Relaxed structures: Nb2PN

Superlattices of Nb2PN and Nb2PB were built with (0001) interfaces. Each has n planes of N and then n of B, and n was varied. Indices refer to the conventional cell of the ordered crystal (P63/mmc). Each stands free: its atoms and lattice relaxed, so the two kinds of layer share one in-plane lattice. The two pure crystals are given unstrained, in the same structure.

Nb2PB (P63/mmc), relaxed in PBEsol (VASP):
{"group": "P6_3/mmc", "cell": {"a": 3.31, "c": 11.654}, "sites": [["B", "2a", 0, 0, 0], ["Nb", "4f", "1/3", "2/3", 0.1057], ["P", "2d", "1/3", "2/3", 0.75]]}
